Relaxed structures: Cd2AsBr

In Cd2AsBr, every Br atom was replaced by Cl or I. Each began in the structure of Cd2AsBr, and the atoms and the lattice relaxed within its symmetry.

Cd2AsBr (I-42d), relaxed in PBEsol (our DFT code):
{"group": "I-42d", "cell": {"a": 6.157, "c": 12.842}, "sites": [["As", "4a", 0, 0, 0], ["Br", "4b", 0, 0, 0.5], ["Cd", "8d", 0.2002, 0.75, 0.125]]}

Cd2AsBr (I-42d), relaxed in r2SCAN (our DFT code):
{"group": "I-42d", "cell": {"a": 6.216, "c": 12.958}, "sites": [["As", "4a", 0, 0, 0], ["Br", "4b", 0, 0, 0.5], ["Cd", "8d", 0.1965, 0.75, 0.125]]}

Cd2AsBr (I-42d), relaxed in r2SCAN-L (VASP):
{"group": "I-42d", "cell": {"a": 6.228, "c": 13.044}, "sites": [["As", "4a", 0, 0, 0], ["Br", "4b", 0, 0, 0.5], ["Cd", "8d", 0.1976, 0.75, 0.125]]}

Cd2AsBr (I-42d), relaxed in HISS (our DFT code):
{"group": "I-42d", "cell": {"a": 6.22, "c": 12.871}, "sites": [["As", "4a", 0, 0, 0], ["Br", "4b", 0, 0, 0.5], ["Cd", "8d", 0.1958, 0.75, 0.125]]}

Cd2AsBr (I-42d), relaxed in PBEsol+D3 (SIESTA):
{"group": "I-42d", "cell": {"a": 6.008, "c": 12.761}, "sites": [["As", "4a", 0, 0, 0], ["Br", "4b", 0, 0, 0.5], ["Cd", "8d", 0.2059, 0.75, 0.125]]}

Cd2AsCl (I-42d), relaxed in PBEsol (our DFT code):
{"group": "I-42d", "cell": {"a": 5.981, "c": 12.815}, "sites": [["As", "4a", 0, 0, 0], ["Cd", "8d", 0.2149, 0.75, 0.125], ["Cl", "4b", 0, 0, 0.5]]}

Cd2AsCl (I-42d), relaxed in r2SCAN (our DFT code):
{"group": "I-42d", "cell": {"a": 6.028, "c": 12.942}, "sites": [["As", "4a", 0, 0, 0], ["Cd", "8d", 0.2121, 0.75, 0.125], ["Cl", "4b", 0, 0, 0.5]]}

Cd2AsCl (I-42d), relaxed in r2SCAN-L (VASP):
{"group": "I-42d", "cell": {"a": 6.036, "c": 13.028}, "sites": [["As", "4a", 0, 0, 0], ["Cd", "8d", 0.2138, 0.75, 0.125], ["Cl", "4b", 0, 0, 0.5]]}

Cd2AsCl (I-42d), relaxed in HISS (our DFT code):
{"group": "I-42d", "cell": {"a": 6.041, "c": 12.848}, "sites": [["As", "4a", 0, 0, 0], ["Cd", "8d", 0.2106, 0.75, 0.125], ["Cl", "4b", 0, 0, 0.5]]}

Cd2AsCl (I-42d), relaxed in PBEsol+D3 (SIESTA):
{"group": "I-42d", "cell": {"a": 5.799, "c": 12.831}, "sites": [["As", "4a", 0, 0, 0], ["Cd", "8d", 0.2226, 0.75, 0.125], ["Cl", "4b", 0, 0, 0.5]]}

Cd2AsI (I-42d), relaxed in r2SCAN-L (VASP):
{"group": "I-42d", "cell": {"a": 6.491, "c": 13.042}, "sites": [["As", "4a", 0, 0, 0], ["Cd", "8d", 0.1772, 0.75, 0.125], ["I", "4b", 0, 0, 0.5]]}

Cd2AsI (I-42d), relaxed in HISS (our DFT code):
{"group": "I-42d", "cell": {"a": 6.47, "c": 12.9}, "sites": [["As", "4a", 0, 0, 0], ["Cd", "8d", 0.1764, 0.75, 0.125], ["I", "4b", 0, 0, 0.5]]}

Cd2AsI (I-42d), relaxed in PBEsol+D3 (SIESTA):
{"group": "I-42d", "cell": {"a": 6.278, "c": 12.682}, "sites": [["As", "4a", 0, 0, 0], ["Cd", "8d", 0.1851, 0.75, 0.125], ["I", "4b", 0, 0, 0.5]]}

Cd2AsI (I-42d), held on the lattice of Cd2AsBr, relaxed in HSE06 (our DFT code):
{"group": "I-42d", "cell": {"a": 6.266, "c": 12.958}, "sites": [["As", "4a", 0, 0, 0], ["Cd", "8d", 0.1825, 0.75, 0.125], ["I", "4b", 0, 0, 0.5]]}

Cd2AsI (I-42d), held on the lattice of Cd2AsBr, relaxed in PBEsol (our DFT code):
{"group": "I-42d", "cell": {"a": 6.157, "c": 12.842}, "sites": [["As", "4a", 0, 0, 0], ["Cd", "8d", 0.1869, 0.75, 0.125], ["I", "4b", 0, 0, 0.5]]}

Cd2AsI (I-42d), held on the lattice of Cd2AsBr, relaxed in r2SCAN (our DFT code):
{"group": "I-42d", "cell": {"a": 6.216, "c": 12.959}, "sites": [["As", "4a", 0, 0, 0], ["Cd", "8d", 0.1827, 0.75, 0.125], ["I", "4b", 0, 0, 0.5]]}

Cd2AsI (I-42d), held on the lattice of Cd2AsBr, relaxed in r2SCAN-L (VASP):
{"group": "I-42d", "cell": {"a": 6.224, "c": 13.059}, "sites": [["As", "4a", 0, 0, 0], ["Cd", "8d", 0.1833, 0.75, 0.125], ["I", "4b", 0, 0, 0.5]]}

Cd2AsI (I-42d), held on the lattice of Cd2AsBr, relaxed in HISS (our DFT code):
{"group": "I-42d", "cell": {"a": 6.219, "c": 12.873}, "sites": [["As", "4a", 0, 0, 0], ["Cd", "8d", 0.1835, 0.75, 0.125], ["I", "4b", 0, 0, 0.5]]}

Cd2AsI (I-42d), held on the lattice of Cd2AsBr, relaxed in PBEsol+D3 (SIESTA):
{"group": "I-42d", "cell": {"a": 6.007, "c": 12.763}, "sites": [["As", "4a", 0, 0, 0], ["Cd", "8d", 0.19, 0.75, 0.125], ["I", "4b", 0, 0, 0.5]]}
